Computed properties of Mg4ZnHgAs4 (P3m1)

Mg4ZnHgAs4 was derived from Mg2ZnAs2 (P3m1) by making a 1 + 1 superlattice of Zn and Hg (0001) planes.

Method
Structure relaxed by HSE06 in the program VASP. Relaxed separately: r2SCAN (VASP) and the machine-learned potential PET-OMat-S.

Computing times, on virtual CPUs of a shared Intel Xeon server
Method | k-points | One run
HSE06 (VASP) | 3×3×1 | 2 min on 1 CPU
r2SCAN (VASP) | 7×7×2 | 4 min on 1 CPU
r2SCAN+D3(BJ) (VASP) | 7×7×2 | 3.7 min on 2 CPUs
HSEsol (VASP) | 4×4×1 | 3.5 min on 1 CPU
HSE06+BSE (VASP) | 9×9×3 | 46 min on 16 CPUs
PET-OMat-S | n/a | under 1 s on 1 CPU
One run is the wall time to compute the 10-atom cell from scratch, at fixed geometry with those k-points, plus any analysis of its bands, orbitals and charges, which differs between methods. Semilocal runs correct the energies, forces and stresses of HSE06 (VASP) for a coarse k-mesh, and a single run's time leaves them out. The time of a method with +BSE in its name includes its semilocal bands and screening, but not the run whose gap it borrows.

Spin-orbit coupling is left out of the properties listed below, though the crystal holds Hg. Optical values are for the mean permittivity over polarisations, from direct transitions, broadened by 0.1 eV or more, and lack excitons, local fields and phonons. They have a k-mesh of their own (10×10×4), which can leave them a few per cent off. For HSE06 they come from its own bands, often on a coarser mesh. The onset of absorption is not the band gap. In tests on known crystals, it was typically 23% too low in PBEsol and 8% too low in r2SCAN, but 9% too high with the hybrid HSE06. The HSE06 k-mesh is coarse, which can put its gap about 0.1 eV off.

Structure
The crystal is trigonal (P3m1). Its primitive cell in extended XYZ format, in Å:
10
Lattice="4.2134 0 0 -2.1067 3.6489 0 0 0 13.5778" pbc="T T T"
Mg 0 0 6.824
Mg 0 0 0.006
Mg 0 2.433 2.399
Mg 0 2.433 9.325
Hg 2.107 1.216 5.064
Zn 2.107 1.216 11.791
As 0 0 3.947
As 0 0 10.932
As 2.107 1.216 0.885
As 2.107 1.216 7.86

Properties
Property | Method and value
Band gap (eV) | HSE06 gives 0.63, r2SCAN gives 0.39
Formation energy (eV/atom) | HSE06 gives −0.503, r2SCAN gives −0.513, PET-OMat-S gives −0.379
Volume per atom (Å³) | HSE06 gives 20.88, r2SCAN gives 20.84, PET-OMat-S gives 21.45
Onset of strong absorption (10 per μm), in eV | HSE06 gives 2.03, r2SCAN gives 1.73
Reflectance at 589 nm (%) | HSE06 gives 38.9, r2SCAN gives 41.6

In HSE06 the gap is indirect; the valence edge is mainly As p. LDA in the program GPAW disagrees on the band gap, giving 0.00 eV. PBEsol in the program VASP disagrees on the band gap, giving 0.04 eV.

Stability
At 0 K, PBEsol in the program VASP finds no imaginary vibration at the zone centre.